Relaxed structures: In2TeSe

Sheets with different numbers of layers were taken from layered In2TeSe, stacked as in the bulk. Each sheet stands free in vacuum, and its atoms and in-plane lattice relaxed.

In2TeSe (Cm), relaxed in PBE+D3(BJ) (GPAW):
{"group": "Cm", "cell": {"a": 17.191, "b": 4.174, "c": 12.858, "beta": 123.59}, "sites": [["In", "2a", 0.0277, 0.5, 0.3795], ["In", "2a", 0.1732, 0.5, 0.3458], ["In", "2a", 0.1823, 0, 0.6942], ["In", "2a", 0.3312, 0, 0.6635], ["In", "2a", 0.3502, 0.5, 0.0342], ["In", "2a", 0.4929, 0.5, 0.9933], ["Se", "2a", 0.0036, 0.5, 0.8697], ["Se", "2a", 0.0651, 0.5, 0.609], ["Se", "2a", 0.3487, 0.5, 0.5464], ["Te", "2a", 0.1822, 0, 0.2034], ["Te", "2a", 0.2169, 0, 0.9363], ["Te", "2a", 0.3953, 0.5, 0.2825]]}
